Crystal record: In2Al4NP5 (Cm)

The starting structure is that of AlP (F-43m), with 1/6 of the P replaced by N and 1/3 of the Al replaced by In in one ordered arrangement.

We optimised the atoms and lattice with plane-wave r2SCAN in VASP, keeping the symmetry. We then ran the hybrid HSE06 (VASP) on the result. For comparison we relaxed it with PBEsol (VASP) and the machine-learned potential PET-OMat-S.

Computing times, on virtual CPUs of a shared Intel Xeon server
Method | k-points | One run
r2SCAN (VASP) | 7×4×7 | not given
r2SCAN (GPAW) | 7×4×7 | 28 min on 8 CPUs
PBEsol (VASP) | 7×4×7 | not given
LAK (VASP) | 7×4×7 | not given
HSE06 (VASP) | 4×2×4 | not given
PET-OMat-S | n/a | under 1 s on 1 CPU
One run is the wall time to compute the 12-atom cell from scratch, at fixed geometry with those k-points, plus any analysis of its bands, orbitals and charges, which differs between methods.

The formation energy's elemental references include orthorhombic P.

Property | Method and value
Band gap (eV) | r2SCAN gives 0.31, HSE06 gives 0.66, PBEsol gives 0.00
Formation energy (eV/atom) | r2SCAN gives −0.543, PBEsol gives −0.397, PET-OMat-S gives −0.422
Volume per atom (Å³) | r2SCAN gives 20.17, PBEsol gives 20.05, PET-OMat-S gives 20.63
Bulk modulus (GPa) | PET-OMat-S gives 77
Harmonic-mean electron mass (m_e) | r2SCAN gives 0.176
Harmonic-mean hole mass (m_e) | r2SCAN gives 0.28

In r2SCAN the gap is direct; the valence edge is mainly P p.

At 0 K, PET-OMat-S finds no imaginary vibration in a supercell of 48 atoms.

Monoclinic, Cm (No. 8), with a = 20.088 Å, b = 3.827 Å, c = 6.660 Å, β = 109.1°
N 2a (0.4665, 0, 0.139)
Al 2a (0.9925, 0, 0.033), 2a (0.4937, 0, 0.452), 2a (0.8367, 0, 0.503), 2a (0.1681, 0, 0.504)
P 2a (0.9602, 0, 0.626), 2a (0.7950, 0, 0.138), 2a (0.2924, 0, 0.615), 2a (0.1152, 0, 0.139), 2a (0.6192, 0, 0.598)
In 2a (0.3489, 0, 0.012), 2a (0.6616, 0, 0.991)